Hexagonal LaScNiP2 from first principles

The starting structure is a calculated one, made by putting other elements into a structure from the Materials Project or the Crystallography Open Database and relaxing it with the learned potential PET-OMat.

We optimised the atoms and lattice with plane-wave r2SCAN in our DFT code, keeping the symmetry. We then ran the hybrid HISS+SOC (our DFT code) on the result. For comparison we relaxed it with PBEsol (our DFT code) and the machine-learned potential MACE-MPA-0.

Computing times, on virtual CPUs of a shared AMD EPYC server
Method | k-points | One run
r2SCAN (our DFT code) | 9×9×2 | 63 s on 1 CPU
r2SCAN (VASP) | 9×9×2 | not given
PBEsol (our DFT code) | 9×9×2 | 36 s on 1 CPU
r2SCAN+rVV10 (our DFT code) | 9×9×2 | 46 s on 1 CPU
HSE06 (our DFT code) | 9×9×2 | 95 s on 4 CPUs
HISS+SOC (our DFT code) | 5×5×1 | 5.2 min on 2 CPUs
MACE-MPA-0 | n/a | under 1 s on 1 CPU
PBEsol+DMFT (w2dynamics) | 10×10×2 | not given
One run is the wall time to compute the 10-atom cell from scratch, at fixed geometry with those k-points, plus any analysis of its bands, orbitals and charges, which differs between methods. DMFT's k-points and times are for primitive cells, which can have fewer atoms, and one run covers its bands and all the iterations of its loop.

The properties listed below are for a state with no moment on Ni. The formation energy's elemental references include orthorhombic P. HISS is a doubly range-separated hybrid on PBE, with exact exchange only at middle range. The density of states is a broadened average over interpolated bands, and can be 20% or more from the value at the Fermi level itself.

{"space_group": "P63mc (No. 186)", "abc_angstrom": [4.024, 4.024, 13.569], "angles": [90, 90, 120], "sites": [["P", "2a", 0, 0, 0.3569], ["P", "2b", 0.6667, 0.3333, 0.138], ["Sc", "2b", 0.3333, 0.6667, 0.265], ["Ni", "2a", 0, 0, 0.1746], ["La", "2b", 0.6667, 0.3333, 0.4998]]}

Band gap (eV): r2SCAN gives 0.03, PBEsol gives 0.00, HISS+SOC gives 0.14
Formation energy (eV/atom): r2SCAN gives −1.500, PBEsol gives −1.405, MACE-MPA-0 gives −1.344
Volume per atom (Å³): r2SCAN gives 19.03, PBEsol gives 18.40, MACE-MPA-0 gives 18.97
Bulk modulus (GPa): PBEsol gives 115, MACE-MPA-0 gives 106
Density of states at E_F (states/eV per atom): PBEsol gives 0.15
Shear modulus (GPa): PBEsol gives 71, MACE-MPA-0 gives 59
Debye temperature from elasticity (K): PBEsol gives 450, MACE-MPA-0 gives 415

Dynamical mean-field theory (PBEsol+DMFT in w2dynamics; U = 8.5 eV and J = 0.93 eV on Ni d; a static U of 2 eV on P p; no 4f states) describes the paramagnet at 600 K. Such results depend on U and J, and some true Mott insulators stay metals. The paramagnet is a Fermi liquid. It has a mass enhancement of 1.1 and no large unscreened d moment.

At 0 K, PBEsol finds no imaginary vibration at the zone centre.